Relaxed structures: MoCoSi

One point defect at a time was put into MoCoSi: Si vacancy; Si-on-Mo antisite; H interstitial. The perfect cell has 24 atoms. Its lattice was held, and the atoms relaxed.

A neutral Si vacancy in MoCoSi (F-43m), 24-atom cell, relaxed in PBE (Quantum ESPRESSO):
{"group": "F-43m", "cell": {"a": 11.091}, "sites": [["Co", "16e", 0.1251, 0.1251, 0.6251], ["Co", "16e", 0.1281, 0.1281, 0.1281], ["Mo", "4c", 0.25, 0.25, 0.25], ["Mo", "4d", 0.25, 0.25, 0.75], ["Mo", "24f", 0, 0, 0.2439], ["Si", "4b", 0, 0, 0.5], ["Si", "24g", 0.0014, 0.25, 0.75]]}

A neutral Si-on-Mo antisite in MoCoSi (F-43m), 24-atom cell, relaxed in PBE (Quantum ESPRESSO):
{"group": "F-43m", "cell": {"a": 11.091}, "sites": [["Co", "16e", 0.1242, 0.1242, 0.1242], ["Co", "16e", 0.1244, 0.1244, 0.6244], ["Mo", "4c", 0.25, 0.25, 0.25], ["Mo", "24f", 0, 0, 0.2492], ["Si", "4a", 0, 0, 0], ["Si", "4b", 0, 0, 0.5], ["Si", "4d", 0.25, 0.25, 0.75], ["Si", "24g", 0.0017, 0.25, 0.75]]}

A neutral H interstitial in MoCoSi (F-43m), 24-atom cell, spin-polarized, relaxed in PBE (Quantum ESPRESSO):
{"group": "R3m", "cell": {"a": 7.842, "c": 19.209}, "sites": [["Co", "3a", 0, 0, 0.0002], ["Co", "3a", 0, 0, 0.497], ["Co", "9b", 0.0159, 0.5079, 0.9987], ["Co", "9b", 0.1698, 0.3395, 0.8326], ["H", "3a", 0, 0, 0.7256], ["Mo", "3a", 0, 0, 0.1244], ["Mo", "3a", 0, 0, 0.6328], ["Mo", "9b", 0.1671, 0.3343, 0.4571], ["Mo", "9b", 0.1678, 0.3357, 0.9572], ["Si", "3a", 0, 0, 0.3759], ["Si", "3a", 0, 0, 0.8746], ["Si", "9b", 0.1672, 0.3344, 0.7071], ["Si", "9b", 0.1696, 0.3393, 0.2081]]}
